Relaxed structures: Mg3BN3

In Mg3BN3, one B atom in 6 was replaced by Sb, Pt or Au. All runs used one cell of 42 atoms, in which the atoms and the lattice relaxed.

Sb substituting for B in Mg3BN3 (P63/mmc), 1 in 6, relaxed in r2SCAN:
42
Lattice="0 6.1742 -0.0064 -5.3612 -3.0871 0.0032 0 -0.017 16.1873" pbc="T T T"
Sb -5.356 -2.556 0.423
N -3.36 0.044 1.199
N -1.992 3.131 1.196
N -5.356 2.173 1.712
Mg -5.356 -0.059 2.049
Mg -3.318 1.902 2.11
Mg -2.033 4.989 2.107
Mg -5.356 3.056 3.732
N -5.356 -0.976 3.973
N -3.542 2.029 4.134
N -1.81 5.116 4.131
Mg -3.549 -0.019 4.333
Mg -1.803 3.068 4.33
Mg -5.356 -1.15 6.069
Mg -3.658 2.085 6.149
Mg -1.694 5.173 6.145
N -3.59 -0.033 6.654
N -1.762 3.054 6.651
N -5.356 -3.085 6.871
B -3.588 -0.034 7.998
B -1.764 3.053 7.995
B -5.356 3.077 8.205
N -3.573 -0.029 9.336
N -1.778 3.058 9.333
N -5.356 3.056 9.537
Mg -1.825 1.022 10.038
Mg -3.526 4.109 10.034
Mg -5.356 0.952 10.052
Mg -5.356 3.059 12.004
Mg -3.575 -0.021 12.149
N -5.356 0.988 12.085
N -1.797 1.01 12.058
Mg -1.777 3.066 12.146
N -3.554 4.097 12.055
Mg -1.76 0.993 14.083
Mg -3.592 4.08 14.08
Mg -5.356 1.033 14.155
N -3.556 -0.032 14.716
N -5.356 3.046 14.71
N -1.796 3.056 14.713
B -1.897 3.09 16.049
B -3.455 0.003 16.052

Sb substituting for B in Mg3BN3 (P63/mmc), 1 in 6, relaxed in PBEsol:
42
Lattice="0 6.1707 -0.003 -5.3592 -3.0853 0.0015 0 -0.0081 16.2226" pbc="T T T"
Sb -5.354 -2.535 0.422
N -3.369 0.047 1.202
N -1.981 3.132 1.201
N -5.354 2.187 1.725
Mg -5.354 -0.04 2.065
Mg -3.31 1.907 2.115
Mg -2.04 4.993 2.113
Mg -5.354 3.068 3.738
N -5.354 -0.971 3.983
N -3.544 2.035 4.143
N -1.805 5.12 4.141
Mg -3.547 -0.013 4.342
Mg -1.802 3.072 4.341
Mg -5.354 -1.147 6.083
Mg -3.66 2.091 6.164
Mg -1.69 5.176 6.162
N -3.588 -0.028 6.661
N -1.762 3.057 6.66
N -5.354 -3.078 6.888
B -3.587 -0.03 8.012
B -1.763 3.055 8.011
B -5.354 3.08 8.233
N -3.572 -0.026 9.357
N -1.777 3.059 9.355
N -5.354 3.057 9.572
Mg -5.354 0.95 10.075
Mg -1.829 1.026 10.06
Mg -3.521 4.111 10.058
Mg -5.354 3.06 12.026
N -5.354 0.99 12.114
N -1.797 1.011 12.084
N -3.552 4.096 12.083
Mg -3.574 -0.02 12.178
Mg -1.776 3.066 12.177
Mg -1.757 0.991 14.115
Mg -3.593 4.076 14.113
Mg -5.354 1.037 14.189
N -3.555 -0.034 14.741
N -5.354 3.049 14.746
N -1.794 3.052 14.74
B -3.458 0.003 16.084
B -1.891 3.089 16.082

Pt substituting for B in Mg3BN3 (P63/mmc), 1 in 6, spin-polarized, relaxed in r2SCAN:
{"group": "P-31m", "cell": {"a": 6.157, "c": 16.183}, "sites": [["B", "1b", 0, 0, 0.5], ["B", "2c", "1/3", "2/3", 0], ["B", "2d", "1/3", "2/3", 0.5], ["Mg", "2e", 0, 0, 0.2448], ["Mg", "4h", "1/3", "2/3", 0.2563], ["Mg", "6k", 0, 0.3296, 0.379], ["Mg", "6k", 0, 0.3495, 0.1255], ["N", "2e", 0, 0, 0.1139], ["N", "2e", 0, 0, 0.4174], ["N", "4h", "1/3", "2/3", 0.083], ["N", "4h", "1/3", "2/3", 0.4171], ["N", "6k", 0, 0.339, 0.2532], ["Pt", "1a", 0, 0, 0]]}

Pt substituting for B in Mg3BN3 (P63/mmc), 1 in 6, spin-polarized, relaxed in PBEsol:
{"group": "P-31m", "cell": {"a": 6.16, "c": 16.189}, "sites": [["B", "1b", 0, 0, 0.5], ["B", "2c", "1/3", "2/3", 0], ["B", "2d", "1/3", "2/3", 0.5], ["Mg", "2e", 0, 0, 0.2449], ["Mg", "4h", "1/3", "2/3", 0.2557], ["Mg", "6k", 0, 0.3297, 0.3789], ["Mg", "6k", 0, 0.3495, 0.1251], ["N", "2e", 0, 0, 0.1139], ["N", "2e", 0, 0, 0.417], ["N", "4h", "1/3", "2/3", 0.0833], ["N", "4h", "1/3", "2/3", 0.4167], ["N", "6k", 0, 0.3387, 0.2529], ["Pt", "1a", 0, 0, 0]]}

Au substituting for B in Mg3BN3 (P63/mmc), 1 in 6, spin-polarized, relaxed in r2SCAN:
{"group": "P-31m", "cell": {"a": 6.138, "c": 16.322}, "sites": [["Au", "1a", 0, 0, 0], ["B", "1b", 0, 0, 0.5], ["B", "2c", "1/3", "2/3", 0], ["B", "2d", "1/3", "2/3", 0.5], ["Mg", "2e", 0, 0, 0.2454], ["Mg", "4h", "1/3", "2/3", 0.2585], ["Mg", "6k", 0, 0.3291, 0.3798], ["Mg", "6k", 0, 0.3479, 0.1277], ["N", "2e", 0, 0, 0.1173], ["N", "2e", 0, 0, 0.4182], ["N", "4h", "1/3", "2/3", 0.0824], ["N", "4h", "1/3", "2/3", 0.4178], ["N", "6k", 0, 0.3398, 0.2549]]}

Au substituting for B in Mg3BN3 (P63/mmc), 1 in 6, spin-polarized, relaxed in PBEsol:
{"group": "P-31m", "cell": {"a": 6.139, "c": 16.336}, "sites": [["Au", "1a", 0, 0, 0], ["B", "1b", 0, 0, 0.5], ["B", "2c", "1/3", "2/3", 0], ["B", "2d", "1/3", "2/3", 0.5], ["Mg", "2e", 0, 0, 0.2452], ["Mg", "4h", "1/3", "2/3", 0.2575], ["Mg", "6k", 0, 0.3295, 0.3797], ["Mg", "6k", 0, 0.3467, 0.127], ["N", "2e", 0, 0, 0.1173], ["N", "2e", 0, 0, 0.4178], ["N", "4h", "1/3", "2/3", 0.0827], ["N", "4h", "1/3", "2/3", 0.4175], ["N", "6k", 0, 0.3397, 0.2546]]}
